Relaxed structures: CS2

Hydrostatic pressure was applied to CS2. The atoms and the lattice relaxed at each pressure.

CS2 (Cmce), relaxed in r2SCAN+rVV10 (VASP):
{"group": "Cmce", "cell": {"a": 6.153, "b": 5.393, "c": 9.062}, "sites": [["C", "4a", 0, 0, 0], ["S", "8f", 0, 0.201, 0.8778]]}

CS2 (Cmce), at 0.5 GPa, relaxed in HSE06+D3 (VASP):
{"group": "Cmce", "cell": {"a": 6.383, "b": 5.43, "c": 9.234}, "sites": [["C", "4a", 0, 0, 0], ["S", "8f", 0, 0.1957, 0.879]]}

CS2 (Cmce), at 0.5 GPa, relaxed in r2SCAN+D3(BJ) (our DFT code):
{"group": "Cmce", "cell": {"a": 6.043, "b": 5.3, "c": 9.067}, "sites": [["C", "4a", 0, 0, 0], ["S", "8f", 0, 0.2023, 0.1237]]}

CS2 (Cmce), at 0.5 GPa, relaxed in LDA (VASP) (doubtful: it relaxed to a cell whose proportions differ from the given one's by over 8%):
{"group": "Cmce", "cell": {"a": 5.599, "b": 5.109, "c": 8.809}, "sites": [["C", "4a", 0, 0, 0], ["S", "8f", 0, 0.2026, 0.8691]]}

CS2 (Cmce), at 0.5 GPa, relaxed in r2SCAN+rVV10 (VASP):
{"group": "Cmce", "cell": {"a": 6.008, "b": 5.284, "c": 8.969}, "sites": [["C", "4a", 0, 0, 0], ["S", "8f", 0, 0.2043, 0.8762]]}

CS2 (Cmce), at 1 GPa, relaxed in rVV10 (our DFT code):
{"group": "Cmce", "cell": {"a": 5.901, "b": 5.221, "c": 8.869}, "sites": [["C", "4a", 0, 0, 0], ["S", "8f", 0, 0.2078, 0.8729]]}

CS2 (Cmce), at 1 GPa, relaxed in LDA (VASP):
{"group": "Cmce", "cell": {"a": 5.557, "b": 5.059, "c": 8.664}, "sites": [["C", "4a", 0, 0, 0], ["S", "8f", 0, 0.2084, 0.869]]}

CS2 (Cmce), at 1 GPa, relaxed in r2SCAN+rVV10 (VASP):
{"group": "Cmce", "cell": {"a": 5.935, "b": 5.246, "c": 8.777}, "sites": [["C", "4a", 0, 0, 0], ["S", "8f", 0, 0.2088, 0.8753]]}

CS2 (Cmce), at 1.5 GPa, relaxed in HSE06+D3 (VASP):
{"group": "Cmce", "cell": {"a": 6.07, "b": 5.238, "c": 8.994}, "sites": [["C", "4a", 0, 0, 0], ["S", "8f", 0, 0.2025, 0.8758]]}

CS2 (Cmce), at 1.5 GPa, relaxed in LDA (VASP):
{"group": "Cmce", "cell": {"a": 5.503, "b": 5.019, "c": 8.581}, "sites": [["C", "4a", 0, 0, 0], ["S", "8f", 0, 0.2115, 0.8685]]}

CS2 (Cmce), at 1.5 GPa, relaxed in r2SCAN+rVV10 (VASP):
{"group": "Cmce", "cell": {"a": 5.857, "b": 5.198, "c": 8.688}, "sites": [["C", "4a", 0, 0, 0], ["S", "8f", 0, 0.2112, 0.8744]]}

CS2 (Cmce), at 2 GPa, relaxed in rVV10 (our DFT code):
{"group": "Cmce", "cell": {"a": 5.768, "b": 5.132, "c": 8.718}, "sites": [["C", "4a", 0, 0, 0], ["S", "8f", 0, 0.2126, 0.8716]]}

CS2 (Cmce), at 2 GPa, relaxed in LDA (VASP):
{"group": "Cmce", "cell": {"a": 5.456, "b": 4.983, "c": 8.509}, "sites": [["C", "4a", 0, 0, 0], ["S", "8f", 0, 0.2142, 0.1319]]}

CS2 (Cmce), at 2 GPa, relaxed in r2SCAN+rVV10 (VASP):
{"group": "Cmce", "cell": {"a": 5.791, "b": 5.15, "c": 8.622}, "sites": [["C", "4a", 0, 0, 0], ["S", "8f", 0, 0.2135, 0.1263]]}
